Relaxed structures: AuInSn

In AuInSn, every In atom was replaced by Cu, Pd or Ag. Each began in the structure of AuInSn, and the atoms and the lattice relaxed within its symmetry.

AuInSn (Pmn21), relaxed in PBEsol (our DFT code):
{"group": "Pmn2_1", "cell": {"a": 3.311, "b": 6.617, "c": 6.541}, "sites": [["Au", "2a", 0, 0.2444, 0.9999], ["In", "2a", 0, 0.6184, 0.1883], ["Sn", "2a", 0, 0.869, 0.82]]}

AuInSn (Pmn21), relaxed in LDA (VASP):
{"group": "Pmn2_1", "cell": {"a": 3.276, "b": 6.573, "c": 6.477}, "sites": [["Au", "2a", 0, 0.2449, 0.9997], ["In", "2a", 0, 0.6183, 0.1875], ["Sn", "2a", 0, 0.8689, 0.821]]}

AuInSn (Pmn21), relaxed in r2SCAN+SOC (our DFT code):
{"group": "Pmn2_1", "cell": {"a": 3.448, "b": 6.592, "c": 6.482}, "sites": [["Au", "2a", 0, 0.2433, 0.0007], ["In", "2a", 0, 0.6218, 0.1931], ["Sn", "2a", 0, 0.8659, 0.8144]]}

AuInSn (Pmn21), relaxed in HSE06 (our DFT code):
{"group": "Pmn2_1", "cell": {"a": 3.301, "b": 6.588, "c": 6.719}, "sites": [["Au", "2a", 0, 0.2422, 0.9999], ["In", "2a", 0, 0.6241, 0.189], ["Sn", "2a", 0, 0.8608, 0.8193]]}

AuInSn (Pmn21), relaxed in HISS+SOC (our DFT code):
{"group": "Pmn2_1", "cell": {"a": 3.287, "b": 6.548, "c": 6.652}, "sites": [["Au", "2a", 0, 0.2422, 0.0002], ["In", "2a", 0, 0.6252, 0.189], ["Sn", "2a", 0, 0.8605, 0.819]]}

AuCuSn (Imm2), relaxed in PBEsol (our DFT code):
{"group": "Imm2", "cell": {"a": 3.483, "b": 4.484, "c": 7.175}, "sites": [["Au", "2a", 0, 0, 0.0015], ["Cu", "2b", 0, 0.5, 0.211], ["Sn", "2b", 0, 0.5, 0.7957]]}

AuCuSn (Imm2), relaxed in r2SCAN+SOC (our DFT code):
{"group": "Imm2", "cell": {"a": 3.669, "b": 4.436, "c": 7.102}, "sites": [["Au", "2a", 0, 0, 0.0022], ["Cu", "2b", 0, 0.5, 0.2186], ["Sn", "2b", 0, 0.5, 0.7874]]}

AuCuSn (Imm2), relaxed in HSE06 (our DFT code):
{"group": "Imm2", "cell": {"a": 3.499, "b": 4.541, "c": 7.256}, "sites": [["Au", "2a", 0, 0, 0.0019], ["Cu", "2b", 0, 0.5, 0.2076], ["Sn", "2b", 0, 0.5, 0.7986]]}

AuCuSn (Imm2), relaxed in HISS+SOC (our DFT code):
{"group": "Imm2", "cell": {"a": 3.489, "b": 4.518, "c": 7.197}, "sites": [["Au", "2a", 0, 0, 0.0022], ["Cu", "2b", 0, 0.5, 0.2073], ["Sn", "2b", 0, 0.5, 0.7987]]}

AuCuSn (Imm2), relaxed in LDA (SIESTA) (doubtful: it relaxed to a cell whose proportions differ from the given one's by over 8%):
{"group": "Imm2", "cell": {"a": 3.333, "b": 4.526, "c": 7.214}, "sites": [["Au", "2a", 0, 0, 0.0006], ["Cu", "2b", 0, 0.5, 0.2052], ["Sn", "2b", 0, 0.5, 0.8024]]}

AuPdSn (Imm2), unstable to distortion according to a learned potential, relaxed in PBEsol (our DFT code):
{"group": "Imm2", "cell": {"a": 3.279, "b": 4.224, "c": 8.334}, "sites": [["Au", "2a", 0, 0, 0.0024], ["Pd", "2b", 0, 0.5, 0.217], ["Sn", "2b", 0, 0.5, 0.7887]]}

AuPdSn (Imm2), unstable to distortion according to a learned potential, relaxed in r2SCAN+SOC (our DFT code):
{"group": "Imm2", "cell": {"a": 3.517, "b": 4.172, "c": 8.183}, "sites": [["Au", "2a", 0, 0, 0.0026], ["Pd", "2b", 0, 0.5, 0.2274], ["Sn", "2b", 0, 0.5, 0.7782]]}

AuPdSn (Imm2), unstable to distortion according to a learned potential, relaxed in HSE06 (our DFT code) (doubtful: it relaxed to a cell whose proportions differ from the given one's by over 8%):
{"group": "Imm2", "cell": {"a": 3.254, "b": 4.268, "c": 8.433}, "sites": [["Au", "2a", 0, 0, 0.0013], ["Pd", "2b", 0, 0.5, 0.2149], ["Sn", "2b", 0, 0.5, 0.792]]}

AuPdSn (Imm2), unstable to distortion according to a learned potential, relaxed in HISS+SOC (our DFT code) (doubtful: it relaxed to a cell whose proportions differ from the given one's by over 8%):
{"group": "Imm2", "cell": {"a": 3.248, "b": 4.251, "c": 8.372}, "sites": [["Au", "2a", 0, 0, 0.0012], ["Pd", "2b", 0, 0.5, 0.2151], ["Sn", "2b", 0, 0.5, 0.7919]]}

AuPdSn (Imm2), unstable to distortion according to a learned potential, relaxed in LDA (SIESTA) (doubtful: it relaxed to a cell whose proportions differ from the given one's by over 8%):
{"group": "Imm2", "cell": {"a": 3.135, "b": 4.28, "c": 8.31}, "sites": [["Au", "2a", 0, 0, 0.0023], ["Pd", "2b", 0, 0.5, 0.2094], ["Sn", "2b", 0, 0.5, 0.7965]]}

AuAgSn (Imm2), relaxed in PBEsol (our DFT code):
{"group": "Imm2", "cell": {"a": 3.648, "b": 4.731, "c": 7.248}, "sites": [["Ag", "2b", 0, 0.5, 0.2086], ["Au", "2a", 0, 0, 0.0037], ["Sn", "2b", 0, 0.5, 0.7959]]}

AuAgSn (Imm2), relaxed in LDA (VASP):
{"group": "Imm2", "cell": {"a": 3.674, "b": 4.668, "c": 7.136}, "sites": [["Ag", "2b", 0, 0.5, 0.2114], ["Au", "2a", 0, 0, 0.0035], ["Sn", "2b", 0, 0.5, 0.7933]]}

AuAgSn (Imm2), relaxed in r2SCAN+SOC (our DFT code):
{"group": "Imm2", "cell": {"a": 3.835, "b": 4.725, "c": 7.155}, "sites": [["Ag", "2b", 0, 0.5, 0.2149], ["Au", "2a", 0, 0, 0.0042], ["Sn", "2b", 0, 0.5, 0.7891]]}

AuAgSn (Imm2), relaxed in HSE06 (our DFT code) (doubtful: it relaxed to a cell whose proportions differ from the given one's by over 8%):
{"group": "Imm2", "cell": {"a": 3.635, "b": 4.749, "c": 7.432}, "sites": [["Ag", "2b", 0, 0.5, 0.2064], ["Au", "2a", 0, 0, 0.0033], ["Sn", "2b", 0, 0.5, 0.7985]]}

AuAgSn (Imm2), relaxed in HISS+SOC (our DFT code):
{"group": "Imm2", "cell": {"a": 3.649, "b": 4.732, "c": 7.341}, "sites": [["Ag", "2b", 0, 0.5, 0.207], ["Au", "2a", 0, 0, 0.0036], ["Sn", "2b", 0, 0.5, 0.7976]]}

AuPdSn (Pmn21), held on the lattice of AuInSn, relaxed in r2SCAN (our DFT code):
{"group": "Pmn2_1", "cell": {"a": 3.425, "b": 6.605, "c": 6.538}, "sites": [["Au", "2a", 0, 0.1906, 0.9524], ["Pd", "2a", 0, 0.5271, 0.225], ["Sn", "2a", 0, 0.7754, 0.8308]]}

AuPdSn (Pmn21), held on the lattice of AuInSn, relaxed in PBEsol (our DFT code):
{"group": "Pmn2_1", "cell": {"a": 3.311, "b": 6.617, "c": 6.541}, "sites": [["Au", "2a", 0, 0.1975, 0.9511], ["Pd", "2a", 0, 0.5351, 0.2169], ["Sn", "2a", 0, 0.7756, 0.8402]]}

AuPdSn (Pmn21), held on the lattice of AuInSn, relaxed in r2SCAN+SOC (our DFT code):
{"group": "Pmn2_1", "cell": {"a": 3.449, "b": 6.592, "c": 6.481}, "sites": [["Au", "2a", 0, 0.2041, 0.9417], ["Pd", "2a", 0, 0.4931, 0.2674], ["Sn", "2a", 0, 0.812, 0.7991]]}

AuPdSn (Pmn21), held on the lattice of AuInSn, relaxed in HSE06 (our DFT code):
{"group": "Pmn2_1", "cell": {"a": 3.301, "b": 6.589, "c": 6.718}, "sites": [["Au", "2a", 0, 0.1875, 0.95], ["Pd", "2a", 0, 0.5265, 0.2128], ["Sn", "2a", 0, 0.7724, 0.8454]]}

AuPdSn (Pmn21), held on the lattice of AuInSn, relaxed in HISS+SOC (our DFT code):
{"group": "Pmn2_1", "cell": {"a": 3.288, "b": 6.548, "c": 6.65}, "sites": [["Au", "2a", 0, 0.1835, 0.9576], ["Pd", "2a", 0, 0.5272, 0.2148], ["Sn", "2a", 0, 0.7763, 0.8358]]}

AuPdSn (Pmn21), held on the lattice of AuInSn, relaxed in LDA (SIESTA):
{"group": "Pmn2_1", "cell": {"a": 3.242, "b": 6.627, "c": 6.534}, "sites": [["Au", "2a", 0, 0.2094, 0.9384], ["Pd", "2a", 0, 0.5299, 0.2123], ["Sn", "2a", 0, 0.7793, 0.8574]]}
